Computed properties of AgAlGeO4 (I-4)

The starting structure is a calculated one from the Alexandria database (agm005055957).

We optimised the atoms and lattice with plane-wave r2SCAN in our DFT code, keeping the symmetry. We then ran the hybrid HSE06 (our DFT code) on the result. For comparison we relaxed it with PBEsol (our DFT code).

Computing times, on virtual CPUs of a shared AMD EPYC server
Method | k-points | One run
r2SCAN (our DFT code) | 7×7×7 | 54 s on 1 CPU
PBEsol (our DFT code) | 7×7×7 | 27 s on 1 CPU
r2SCAN+D3(BJ) (our DFT code) | 7×7×7 | 2 min on 1 CPU
TASK (VASP) | 7×7×7 | not given
HSE06 (our DFT code) | 4×4×4 | 36 s on 1 CPU
DD-RSH-CAM (our DFT code) | 4×4×4 | 57 s on 1 CPU
RPA@r2SCAN (VASP) | n/a | not given
One run is the wall time to compute the 7-atom cell from scratch, at fixed geometry with those k-points, plus any analysis of its bands, orbitals and charges, which differs between methods. One run of DD-RSH-CAM (our DFT code) leaves out the run for its permittivity. The RPA's time for a cell covers about twenty starts of its program, on the primitive cell and several k-meshes, which count as one run.

The crystal is tetragonal (I-4). Its primitive cell in extended XYZ format, in Å:
7
Lattice="-2.5295 2.5295 3.913 2.5295 -2.5295 3.913 2.5295 2.5295 -3.913" pbc="T T T"
O 1.283 -0.716 2.947
O 1.814 1.247 0.966
O 1.247 3.245 -0.966
O 0.716 1.283 4.879
Al 0 0 3.913
Ge 2.53 0 1.956
Ag 0 0 0

Al has 4 O at 1.76 Å; Ag has 4 O at 2.40 Å; Ge has 4 O at 1.75 Å.

At 0 K, r2SCAN finds no imaginary vibration at the zone centre. The RPA's numerical error is about 5 meV per atom in a crystal with a clear gap and 15 in one without, or at times three times that, so it doesn't resolve smaller differences. In RPA@r2SCAN (VASP), at the r2SCAN geometry, this crystal's formation energy from the elements is −2.025 eV/atom.

Property | Method and value
Band gap (eV) | r2SCAN gives 2.17, HSE06 gives 3.46, PBEsol gives 1.46
Formation energy (eV/atom) | r2SCAN gives −1.965, PBEsol gives −1.788
Volume per atom (Å³) | r2SCAN gives 14.31, PBEsol gives 14.18
Mean static permittivity | r2SCAN gives 6.7, PBEsol gives 7.3
Bulk modulus (GPa) | PBEsol gives 76
Harmonic-mean electron mass (m_e) | r2SCAN gives 0.402, PBEsol gives 0.376

In r2SCAN the gap is indirect; the valence edge is mainly Ag d and O p; the conduction edge is mainly Ag s and O s. The hybrid DD-RSH-CAM in our DFT code disagrees on the band gap, giving 5.86 eV. The cohesive energies that follow leave out zero-point motion and spin-orbit coupling. Auxiliary-field quantum Monte Carlo (AFQMC, in our DFT code with VASP) gives a cohesive energy of 5.08 ± 0.08 eV/atom at the r2SCAN geometry, while PBEsol gives 5.30, r2SCAN gives 5.04, Hartree-Fock gives 3.25 and the RPA on Hartree-Fock's orbitals gives 4.67.